Relaxed structures: SrHfZn6Ge3

Biaxial strain was applied to SrHfZn6Ge3 in the (0001) plane. Positive strain is tensile. Indices refer to the conventional cell of the ordered crystal (P-6). The atoms and the rest of the lattice relaxed, so that the only stress is the imposed one.

SrHfZn6Ge3 (P-6), -0.8% biaxial strain in the (0001) plane, relaxed in PBEsol (VASP):
{"group": "P-6", "cell": {"a": 7.413, "c": 3.999}, "sites": [["Ge", "3k", 0.038, 0.4164, 0.5], ["Hf", "1c", "1/3", "2/3", 0], ["Sr", "1e", "2/3", "1/3", 0], ["Zn", "3j", 0.0517, 0.2157, 0], ["Zn", "3k", 0.2914, 0.2547, 0.5]]}

SrHfZn6Ge3 (P-6), +0.8% biaxial strain in the (0001) plane, relaxed in PBEsol (VASP):
{"group": "P-6", "cell": {"a": 7.532, "c": 3.95}, "sites": [["Ge", "3k", 0.0393, 0.4187, 0.5], ["Hf", "1c", "1/3", "2/3", 0], ["Sr", "1e", "2/3", "1/3", 0], ["Zn", "3j", 0.0495, 0.2142, 0], ["Zn", "3k", 0.2924, 0.2541, 0.5]]}

SrHfZn6Ge3 (P-6), +1.6% biaxial strain in the (0001) plane, relaxed in PBEsol (VASP):
{"group": "P-6", "cell": {"a": 7.592, "c": 3.928}, "sites": [["Ge", "3k", 0.04, 0.4199, 0.5], ["Hf", "1c", "1/3", "2/3", 0], ["Sr", "1e", "2/3", "1/3", 0], ["Zn", "3j", 0.0485, 0.2135, 0], ["Zn", "3k", 0.2928, 0.2536, 0.5]]}

SrHfZn6Ge3 (P-6), +1.6% biaxial strain in the (0001) plane, other dimensions held, relaxed in PBEsol (VASP):
{"group": "P-6", "cell": {"a": 7.592, "c": 3.974}, "sites": [["Ge", "3k", 0.0406, 0.4191, 0.5], ["Hf", "1c", "1/3", "2/3", 0], ["Sr", "1e", "2/3", "1/3", 0], ["Zn", "3j", 0.0516, 0.2148, 0], ["Zn", "3k", 0.2929, 0.2534, 0.5]]}
